Crystal record: Rb3KI4 (Cmmm)

Rb3KI4 was derived from Rb3InI4 (Cmmm) by replacing In by K.

Method
The geometry is from r2SCAN (our DFT code, 500 eV cutoff) under symmetry constraints. Single-point runs followed with the hybrid HSE06 (VASP). Values from PBEsol (our DFT code) follow a separate relaxation.

Computing times, on virtual CPUs of a shared AMD EPYC server
Method | k-points | One run
r2SCAN (our DFT code) | 3×3×6 | 60 s on 1 CPU
PBEsol (our DFT code) | 3×3×6 | 32 s on 1 CPU
SCAN (VASP) | 3×3×6 | not given
TASK (VASP) | 3×3×6 | not given
SOGGA11-X (VASP) | 2×2×3 | not given
HSE06 (VASP) | 2×2×3 | not given
One run is the wall time to compute the 8-atom cell from scratch, at fixed geometry with those k-points, plus any analysis of its bands, orbitals and charges, which differs between methods.

Spin-orbit coupling is left out of the properties listed below, though the crystal holds I. The formation energy's elemental references include the I2 molecule.

Structure
data_Rb3KI4
_symmetry_space_group_name_H-M 'Cmmm'
_symmetry_Int_Tables_number 65
_cell_length_a 10.366
_cell_length_b 14.652
_cell_length_c 5.179
_cell_angle_alpha 90
_cell_angle_beta 90
_cell_angle_gamma 90
loop_
_atom_site_label
_atom_site_fract_x
_atom_site_fract_y
_atom_site_fract_z
Rb1 0 0 0
Rb2 0.25 0.25 0.5
K1 0 0.5 0
I1 0.2576 0 0.5
I2 0 0.254 0

Properties
Band gap (eV): r2SCAN gives 4.47, HSE06 gives 4.84, PBEsol gives 3.80
Formation energy (eV/atom): r2SCAN gives −1.842, PBEsol gives −1.641
Volume per atom (Å³): r2SCAN gives 49.16, PBEsol gives 47.14
Mean static permittivity: r2SCAN gives 4.9
Bulk modulus (GPa): PBEsol gives 11
Harmonic-mean electron mass (m_e): r2SCAN gives 0.345, PBEsol gives 0.323

In r2SCAN the gap is direct; the valence edge is mainly I p; the conduction edge is mainly Rb s and I s. TASK in the program VASP disagrees on the band gap, giving 7.05 eV. SOGGA11-X typically makes a semiconductor's gap 1.6 eV too wide. The hybrid SOGGA11-X in the program VASP disagrees on the band gap, giving 6.15 eV.

Stability
At 0 K, r2SCAN finds no imaginary vibration at the zone centre, though PBEsol finds a vibration that is very soft or unstable.